Tetragonal NaMnVF6 from first principles

NaMnVF6 was modelled from LiMnVF6 (P42nm) by replacing Li by Na.

Structure relaxed by r2SCAN in the program VASP. Relaxed separately: PBEsol (Quantum ESPRESSO) and the machine-learned potential MACE-MPA-0.

Computing times, on virtual CPUs of a shared Intel Xeon server
Method | k-points | One run
r2SCAN (VASP) | 6×6×3 | not given
PBEsol (Quantum ESPRESSO) | 6×6×3 | 2.1 min on 16 CPUs
HSE06 (VASP) | 4×4×2 | not given
MACE-MPA-0 | n/a | under 1 s on 1 CPU
One run is the wall time to compute the 18-atom cell from scratch, at fixed geometry with those k-points, plus any analysis of its bands, orbitals and charges, which differs between methods.

r2SCAN tends to overstate a metal's moments. r2SCAN often misses the gap of magnetic compounds like this one. The formation energy's elemental references include antiferromagnetic fcc Mn. The density of states is a broadened average over interpolated bands, and can be 20% or more from the value at the Fermi level itself. Bulk NaMnVF6 was computed with parallel spins. At its relaxed geometry under PBEsol, one antiparallel start ends within 15 meV per magnetic atom, so the true order is left open.

Property | r2SCAN | PBEsol | MACE-MPA-0
Formation energy (eV/atom) | −3.110 | −2.645 | n/a
Spin moment per atom (μB) | 0.78 | 0.78 | n/a
Volume per atom (Å³) | 12.67 | 12.71 | 13.75
Bulk modulus (GPa) | n/a | n/a | 67
Density of states within 0.4 eV of E_F (states/eV per atom) | 0.36 | 0.46 | n/a

It has no band gap in r2SCAN, and the states at the Fermi level are mainly V d.

At 0 K, MACE-MPA-0 finds no imaginary vibration in a supercell of 72 atoms.

data_NaMnVF6
_symmetry_space_group_name_H-M 'P42nm'
_symmetry_Int_Tables_number 102
_cell_length_a 4.848
_cell_length_b 4.848
_cell_length_c 9.708
_cell_angle_alpha 90
_cell_angle_beta 90
_cell_angle_gamma 90
loop_
_atom_site_label
_atom_site_fract_x
_atom_site_fract_y
_atom_site_fract_z
Na1 0 0 0.3329
F1 0.3027 0.3027 0.0185
F2 0.3181 0.3181 0.3222
F3 0.2184 0.7816 0.1576
V1 0 0 0.6659
Mn1 0 0 0.0006